Relaxed structures: GaBiO4

In GaBiO4, a fraction x of the Ga atoms was replaced by Al. Every composition used one cell of 12 atoms with 2 of these sites, and the atoms and the lattice relaxed.

GaBiO4 (Cmmm), relaxed in vdW-DF3-opt2 (Quantum ESPRESSO):
{"group": "Cmmm", "cell": {"a": 6.606, "b": 6.732, "c": 3.258}, "sites": [["Bi", "2a", 0, 0, 0], ["Ga", "2c", 0, 0.5, 0.5], ["O", "4g", 0.183, 0.5, 0], ["O", "4j", 0, 0.2059, 0.5]]}

GaBiO4 (Cmmm), relaxed in r2SCAN+rVV10 (VASP):
{"group": "Cmmm", "cell": {"a": 6.563, "b": 6.684, "c": 3.229}, "sites": [["Bi", "2a", 0, 0, 0], ["Ga", "2c", 0, 0.5, 0.5], ["O", "4g", 0.1833, 0.5, 0], ["O", "4j", 0, 0.2064, 0.5]]}

GaBiO4 (Cmmm), relaxed in HSE06 (VASP):
{"group": "Cmmm", "cell": {"a": 6.533, "b": 6.696, "c": 3.199}, "sites": [["Bi", "2a", 0, 0, 0], ["Ga", "2c", 0, 0.5, 0.5], ["O", "4g", 0.186, 0.5, 0], ["O", "4j", 0, 0.2031, 0.5]]}

AlGaBi2O8 (Immm), relaxed in PBEsol (VASP):
{"group": "Immm", "cell": {"a": 6.411, "b": 6.521, "c": 6.641}, "sites": [["Al", "2c", 0, 0, 0.5], ["Bi", "4e", 0.2498, 0, 0], ["Ga", "2d", 0, 0.5, 0], ["O", "4i", 0, 0, 0.21], ["O", "4j", 0, 0.5, 0.2921], ["O", "8n", 0.2423, 0.1809, 0.5]]}

AlGaBi2O8 (Immm), relaxed in vdW-DF3-opt2 (Quantum ESPRESSO):
{"group": "Immm", "cell": {"a": 6.458, "b": 6.555, "c": 6.665}, "sites": [["Al", "2c", 0, 0, 0.5], ["Bi", "4e", 0.2498, 0, 0], ["Ga", "2d", 0, 0.5, 0], ["O", "4i", 0, 0, 0.2104], ["O", "4j", 0, 0.5, 0.2918], ["O", "8n", 0.2419, 0.1808, 0.5]]}

AlGaBi2O8 (Immm), relaxed in r2SCAN+rVV10 (VASP):
{"group": "Immm", "cell": {"a": 6.398, "b": 6.512, "c": 6.617}, "sites": [["Al", "2c", 0, 0, 0.5], ["Bi", "4e", 0.2498, 0, 0], ["Ga", "2d", 0, 0.5, 0], ["O", "4i", 0, 0, 0.2109], ["O", "4j", 0, 0.5, 0.2915], ["O", "8n", 0.2421, 0.181, 0.5]]}

AlGaBi2O8 (Immm), relaxed in HSE06 (VASP):
{"group": "Immm", "cell": {"a": 6.353, "b": 6.486, "c": 6.611}, "sites": [["Al", "2c", 0, 0, 0.5], ["Bi", "4e", 0.25, 0.5, 0.5], ["Ga", "2d", 0, 0.5, 0], ["O", "4i", 0, 0, 0.2077], ["O", "4j", 0, 0.5, 0.2941], ["O", "8n", 0.2422, 0.1839, 0.5]]}

AlBiO4 (Cmmm), relaxed in r2SCAN (VASP):
{"group": "Cmmm", "cell": {"a": 6.471, "b": 6.556, "c": 3.164}, "sites": [["Al", "2c", 0, 0.5, 0.5], ["Bi", "2a", 0, 0, 0], ["O", "4g", 0.18, 0.5, 0], ["O", "4j", 0, 0.2124, 0.5]]}

AlBiO4 (Cmmm), relaxed in PBEsol (VASP):
{"group": "Cmmm", "cell": {"a": 6.479, "b": 6.578, "c": 3.173}, "sites": [["Al", "2c", 0, 0.5, 0.5], ["Bi", "2a", 0, 0, 0], ["O", "4g", 0.1789, 0.5, 0], ["O", "4j", 0, 0.2124, 0.5]]}

AlBiO4 (Cmmm), relaxed in r2SCAN+rVV10 (VASP):
{"group": "Cmmm", "cell": {"a": 6.471, "b": 6.551, "c": 3.166}, "sites": [["Al", "2c", 0, 0.5, 0.5], ["Bi", "2a", 0, 0, 0], ["O", "4g", 0.1791, 0.5, 0], ["O", "4j", 0, 0.2133, 0.5]]}
